Relaxed structures: SbI4

In SbI4, one Sb atom in 6 was replaced by Ge or Pb. All runs used one cell of 30 atoms, in which the atoms and the lattice relaxed.

SbI4 (Imma), relaxed in PBE+D3(BJ) (Quantum ESPRESSO):
{"group": "Imma", "cell": {"a": 8.442, "b": 8.522, "c": 10.711}, "sites": [["I", "8h", 0, 0.0531, 0.7235], ["I", "8i", 0.2488, 0.25, 0.052], ["Sb", "4a", 0, 0, 0]]}

Ge substituting for Sb in SbI4 (Imma), 1 in 6, relaxed in PBE+D3(BJ) (Quantum ESPRESSO):
{"group": "C2/m", "cell": {"a": 13.663, "b": 25.35, "c": 8.398, "beta": 127.75}, "sites": [["Ge", "2b", 0, 0.5, 0], ["I", "4i", 0.226, 0, 0.1509], ["I", "4i", 0.231, 0, 0.7965], ["I", "8j", 0.0478, 0.2484, 0.2971], ["I", "8j", 0.0537, 0.0802, 0.3041], ["I", "8j", 0.0597, 0.4195, 0.303], ["I", "8j", 0.2237, 0.3375, 0.7721], ["I", "8j", 0.2256, 0.3326, 0.1717], ["Sb", "2d", 0, 0.5, 0.5], ["Sb", "4g", 0, 0.1643, 0], ["Sb", "4h", 0, 0.1657, 0.5]]}

Pb substituting for Sb in SbI4 (Imma), 1 in 6, relaxed in PBE+D3(BJ) (Quantum ESPRESSO):
{"group": "C2/m", "cell": {"a": 13.755, "b": 25.368, "c": 8.487, "beta": 127.69}, "sites": [["I", "4i", 0.2052, 0.5, 0.7524], ["I", "4i", 0.2344, 0.5, 0.1349], ["I", "8j", 0.0515, 0.2514, 0.3075], ["I", "8j", 0.0549, 0.4175, 0.2954], ["I", "8j", 0.067, 0.0847, 0.3321], ["I", "8j", 0.2235, 0.1584, 0.1787], ["I", "8j", 0.2307, 0.174, 0.799], ["Pb", "2a", 0, 0, 0], ["Sb", "2c", 0, 0, 0.5], ["Sb", "4g", 0, 0.3324, 0], ["Sb", "4h", 0, 0.3354, 0.5]]}
